Relaxed structures: CrMnRuSb

Films of CrMnRuSb with (110) faces were cut to different thicknesses. Each has the bulk's composition, and bare surfaces. The in-plane lattice was held at the bulk's, and all atoms relaxed.

The (110) surface of CrMnRuSb (F-43m), 4.3 Å film, spin-polarized, relaxed in PBEsol:
8
Lattice="6.0968 0 0 0 4.3111 0 0 0 15.1556" pbc="T T F"
Sb 1.441 0 6.085
Mn 4.678 0 6.306
Cr 3.052 2.156 6.623
Ru 6.071 2.156 6.882
Ru 3.022 0 8.274
Cr 0.004 0 8.532
Mn 1.63 2.156 8.85
Sb 4.489 2.156 9.071

The (110) surface of CrMnRuSb (F-43m), 6.5 Å film, spin-polarized, relaxed in PBEsol:
12
Lattice="6.0968 0 0 0 4.3111 0 0 0 17.3111" pbc="T T F"
Sb 1.486 0 6.151
Mn 4.656 0 6.444
Cr 2.962 2.156 6.457
Ru 0.051 2.156 6.728
Cr 0.178 0 8.656
Ru 2.898 0 8.656
Mn 1.576 2.156 8.656
Sb 4.472 2.156 8.656
Ru 0.051 2.156 10.583
Mn 4.656 0 10.867
Cr 2.962 2.156 10.854
Sb 1.486 0 11.16

The (110) surface of CrMnRuSb (F-43m), 8.6 Å film, spin-polarized, relaxed in PBEsol (doubtful):
16
Lattice="6.0968 0 0 0 4.3111 0 0 0 19.4667" pbc="T T F"
Sb 1.485 0 6.118
Mn 4.716 0 6.498
Cr 2.998 2.156 6.508
Ru 0.009 2.156 6.714
Cr 0.032 0 8.538
Ru 3.021 0 8.547
Sb 4.528 2.156 8.722
Mn 1.501 2.156 8.762
Sb 1.479 0 10.744
Mn 4.55 0 10.705
Cr 3.08 2.156 10.929
Ru 6.07 2.156 10.92
Ru 3.058 0 12.753
Cr 6.046 0 12.959
Mn 1.668 2.156 12.969
Sb 4.533 2.156 13.349
